Relaxed structures: NaPb2O6I

In NaPb2O6I, one O atom in 24 (site 1 of 3) was replaced by P, Cl or Se. All runs used one cell of 40 atoms, in which the atoms and the lattice relaxed.

P substituting for O (site 1 of 3) in NaPb2O6I (P21/c), 1 in 24, spin-polarized, relaxed in HSE06:
40
Lattice="6.0314 -5.7232 0.0987 -6.0531 -5.7486 -0.0128 -0.1918 5.7997 -8.6431" pbc="T T T"
Na -0.197 0.001 -8.592
O 1.797 1.299 -8.581
Na -0.206 -5.651 -8.516
O 3.997 -1.36 -8.513
O 1.168 3.9 -8.514
I -3.124 2.848 -8.431
O -4.231 1.313 -8.237
O 1.549 -1.752 -7.579
O -3.154 -2.882 -6.817
Pb 2.827 0.176 -6.659
O 3.559 -3.232 -6.628
Pb -3.091 0.081 -6.455
Pb 0.054 3.054 -6.347
Pb -0.084 -2.752 -6.217
O -0.526 -0.138 -6.191
O -0.638 -5.996 -5.991
O 1.252 -4.47 -4.874
O 1.334 1.116 -4.812
Na -3.044 -2.879 -4.601
O 0.957 -1.512 -4.473
O 1.086 -7.113 -4.396
I -0.114 0.034 -4.36
Na 2.918 -2.73 -4.33
O -1.207 1.597 -4.252
I -0.078 -5.657 -4.234
O -1.228 -4.198 -4.028
O -1.592 -1.054 -3.993
O -1.422 -6.796 -3.556
O 0.537 -5.307 -2.469
O 0.227 0.235 -2.528
Pb -0.532 -8.76 -2.247
Pb -0.054 -2.928 -2.167
Pb 2.96 -5.669 -2.081
Pb -3.08 -5.677 -1.954
P -3.81 -2.607 -2.023
O 2.794 -2.806 -1.888
O -1.584 -4.068 -0.579
O -1.53 -9.63 -0.202
O -2.095 -7.018 -0.101
I 2.953 -2.858 -0.012

P substituting for O (site 1 of 3) in NaPb2O6I (P21/c), 1 in 24, spin-polarized, relaxed in PBEsol:
40
Lattice="6.0062 -5.6955 0.0197 -6.0271 -5.7196 0.0128 -0.1168 5.7315 -8.5471" pbc="T T T"
Na -0.118 -5.666 -8.454
O 1.879 1.234 -8.508
O 1.179 3.828 -8.513
I 2.937 -2.876 -8.344
O -4.185 1.262 -8.143
O 1.583 -1.731 -7.522
O -3.097 -2.83 -6.707
O 3.634 -3.219 -6.626
Pb 2.922 0.11 -6.614
Pb -2.989 0.009 -6.383
Pb 0.109 2.931 -6.266
Pb -0.054 -2.828 -6.22
O -0.46 -0.151 -6.182
O -0.559 -6.06 -5.986
O 1.328 -4.494 -4.876
O 1.443 1.038 -4.732
Na -2.973 -2.908 -4.53
Na 2.934 -2.757 -4.36
O 0.964 -1.6 -4.408
O 1.126 -7.185 -4.305
I -0.068 -0.008 -4.322
O -1.126 1.616 -4.255
I -0.02 -5.67 -4.202
O -1.195 -4.203 -4.059
O -1.608 -1.054 -3.98
O -1.416 -6.797 -3.514
O 0.229 0.178 -2.455
O 0.578 -5.277 -2.427
Pb -0.56 -8.698 -2.248
Pb -0.001 -2.867 -2.156
Pb -3.088 -5.559 -1.991
Pb 3.047 -5.645 -2.046
O 2.815 -2.816 -1.95
P -3.886 -2.523 -2.049
O -1.57 -4.037 -0.61
O -1.474 -9.549 -0.14
O -2.102 -6.921 -0.12
O 4.144 -7.039 -0.002
Na 0.017 -5.782 -0.022
I 2.934 -2.82 -0.045

P substituting for O (site 1 of 3) in NaPb2O6I (P21/c), 1 in 24, spin-polarized, relaxed in r2SCAN:
40
Lattice="5.9683 -5.7292 0.0544 -5.9849 -5.749 0.0159 -0.1405 5.7915 -8.5919" pbc="T T T"
Na -0.147 -5.652 -8.491
O 4.021 -1.349 -8.47
O 1.157 3.877 -8.527
I 2.919 -2.877 -8.299
O -4.181 1.327 -8.144
O 1.534 -1.725 -7.599
O -3.087 -2.864 -6.761
O 3.527 -3.191 -6.556
Pb 2.838 0.145 -6.611
Pb -2.994 0.054 -6.395
Pb 0.055 3.028 -6.348
Pb -0.048 -2.8 -6.215
O -0.434 -0.055 -6.18
O -0.565 -6 -6.021
O 1.284 -4.463 -4.825
O 1.419 1.109 -4.672
Na -2.978 -2.871 -4.581
O 1.002 -1.532 -4.47
O 1.133 -7.129 -4.385
Na 2.908 -2.767 -4.315
I -0.062 0.023 -4.323
I -0.053 -5.679 -4.229
O -1.159 1.596 -4.186
O -1.249 -4.253 -4.033
O -1.57 -1.063 -4.033
O -1.412 -6.863 -3.609
O 0.246 0.137 -2.461
O 0.513 -5.359 -2.432
Pb -0.507 -8.699 -2.238
Pb 2.958 -5.679 -2.099
Pb -0.005 -2.908 -2.106
Pb -3.073 -5.618 -2.041
P -3.72 -2.632 -2.024
O 2.755 -2.832 -1.938
O -1.523 -4.065 -0.479
O -1.483 -9.63 -0.189
O -2.069 -7.011 -0.114
Na 0.003 -5.826 0.03
O 1.956 -4.51 0.033
I 2.918 -2.857 -0.045

Se substituting for O (site 1 of 3) in NaPb2O6I (P21/c), 1 in 24, relaxed in HSE06:
40
Lattice="5.9588 -5.7563 0.1849 -6.0318 -5.8389 0.0301 -0.1946 5.9554 -8.8604" pbc="T T T"
Na -0.136 0.138 -8.723
O 1.739 1.555 -8.606
O -4.622 -1.602 -8.461
I 2.88 -2.827 -8.254
O 4.191 -1.486 -8.254
O 1.56 -4.16 -8.145
O 1.589 -1.522 -7.745
O -2.828 -2.835 -6.95
Pb 2.857 0.34 -6.797
Pb -0.094 3.322 -6.77
Pb -3.198 0.172 -6.629
O 3.297 -3.188 -6.487
Pb -0.192 -2.661 -6.483
O -0.681 -0.272 -6.258
O -0.383 -5.903 -6.075
O 1.246 1.095 -5.068
Na -3.246 -2.922 -4.732
O 1.456 -4.754 -4.457
O 0.843 -1.546 -4.518
I -0.162 0.05 -4.47
O 0.809 -7.331 -4.268
O -1.12 -4.103 -4.267
Na 2.846 -2.615 -4.336
O -1.324 1.519 -4.329
I -0.163 -5.739 -4.221
O -1.735 -6.677 -3.858
O -1.601 -1.066 -3.919
O 0.315 0.334 -2.673
Pb -0.418 -2.685 -2.546
O 0.108 -5.515 -2.377
Pb 2.646 -5.361 -2.374
Pb -0.445 -8.848 -2.273
Se -3.459 -2.591 -1.978
Pb -2.875 -5.867 -1.821
O 2.702 -2.788 -1.814
O -1.562 -9.873 -0.26
O -1.659 -4.299 -0.159
Na 0.053 0.029 -0.15
O -1.856 -7.235 -0.121
I -2.997 -8.722 0.073

Se substituting for O (site 1 of 3) in NaPb2O6I (P21/c), 1 in 24, relaxed in PBEsol:
40
Lattice="5.9437 -5.6845 0.104 -6.0503 -5.7996 0.0609 -0.0964 5.8617 -8.7214" pbc="T T T"
Na -0.056 0.047 -8.629
O 1.761 1.504 -8.49
I -2.972 2.856 -8.354
O -4.601 -1.598 -8.252
O -4.237 1.427 -8.272
O 4.26 -1.436 -8.227
O 1.643 -1.573 -7.63
O -2.72 -2.871 -6.819
Pb 2.953 0.281 -6.709
Pb -0.022 3.165 -6.603
O 3.455 -3.258 -6.49
Pb -3.126 0.032 -6.525
Pb -0.113 -2.721 -6.338
O -0.602 -0.31 -6.202
O -0.406 -5.874 -6.057
O 1.341 1.07 -4.968
Na -3.146 -2.932 -4.635
O 1.49 -4.677 -4.51
Na 2.883 -2.626 -4.36
O 0.899 -1.594 -4.406
I -0.106 0.024 -4.378
O -1.251 1.547 -4.283
O 0.858 -7.302 -4.238
I -0.127 -5.678 -4.194
O -1.117 -4.044 -4.21
O -1.701 -6.655 -3.781
O -1.59 -1.063 -3.838
O 0.359 0.323 -2.555
Pb 2.763 -5.292 -2.382
Pb -0.501 -8.657 -2.275
O 0.208 -5.406 -2.346
Pb -0.319 -2.766 -2.347
Se -3.58 -2.49 -1.988
O 2.544 -2.685 -1.863
Pb -3.042 -5.757 -1.849
O 4.393 -4.01 -0.415
O -1.586 -4.198 -0.347
O -1.93 -7.124 -0.141
Na 0.02 0.048 -0.11
I 2.972 -2.831 0

Se substituting for O (site 1 of 3) in NaPb2O6I (P21/c), 1 in 24, relaxed in r2SCAN:
40
Lattice="5.9286 -5.7372 0.1176 -5.9943 -5.811 0.0581 -0.1282 5.9027 -8.7662" pbc="T T T"
Na -0.068 0.085 -8.67
O 1.752 1.522 -8.543
O -4.562 -1.599 -8.374
I 2.922 -2.838 -8.238
O 4.224 -1.472 -8.249
O 1.607 -4.193 -8.127
O 1.608 -1.532 -7.741
O -2.753 -2.838 -6.857
Pb 2.905 0.286 -6.721
Pb -0.047 3.229 -6.684
Pb -3.107 0.122 -6.552
O 3.336 -3.177 -6.456
Pb -0.137 -2.698 -6.434
O -0.574 -0.251 -6.23
O -0.341 -5.878 -6.086
O 1.327 1.1 -4.942
Na -3.142 -2.906 -4.68
O 1.503 -4.723 -4.452
O 0.911 -1.563 -4.45
I -0.107 0.037 -4.41
O 0.86 -7.325 -4.275
Na 2.862 -2.673 -4.314
O -1.273 1.522 -4.283
I -0.121 -5.722 -4.22
O -1.091 -4.086 -4.244
O -1.701 -6.683 -3.871
O -1.573 -1.085 -3.916
O 0.319 0.289 -2.579
Pb -0.32 -2.721 -2.46
O 0.151 -5.508 -2.361
Pb 2.721 -5.381 -2.371
Pb -0.427 -8.758 -2.265
Se -3.443 -2.6 -2
Pb -2.924 -5.834 -1.868
O 2.642 -2.762 -1.867
O 4.428 -4.03 -0.329
O -1.622 -4.269 -0.153
O -1.85 -7.188 -0.132
Na 0.03 0.031 -0.117
I 2.991 -2.865 0.005
